Relaxed structures: SiC

The crystal structure of SiC was changed from P3m1 to P63mc (form 1), wurtzite, WC type or P63mc (form 2). The composition was held, and the atoms and the lattice relaxed within each structure's symmetry.

SiC (P3m1), unstable to distortion according to a learned potential, relaxed in PBEsol (VASP):
{"group": "P3m1", "cell": {"a": 2.969, "c": 16.641}, "sites": [["C", "1a", 0, 0, 0.5453], ["C", "1a", 0, 0, 0.9766], ["C", "1b", "1/3", "2/3", 0.1291], ["C", "1b", "1/3", "2/3", 0.5734], ["C", "1c", "2/3", "1/3", 0.7275], ["C", "1c", "2/3", "1/3", 0.823], ["Si", "1a", 0, 0, 0.4259], ["Si", "1a", 0, 0, 0.8643], ["Si", "1b", "1/3", "2/3", 0.0164], ["Si", "1b", "1/3", "2/3", 0.6872], ["Si", "1c", "2/3", "1/3", 0.169], ["Si", "1c", "2/3", "1/3", 0.3122]]}
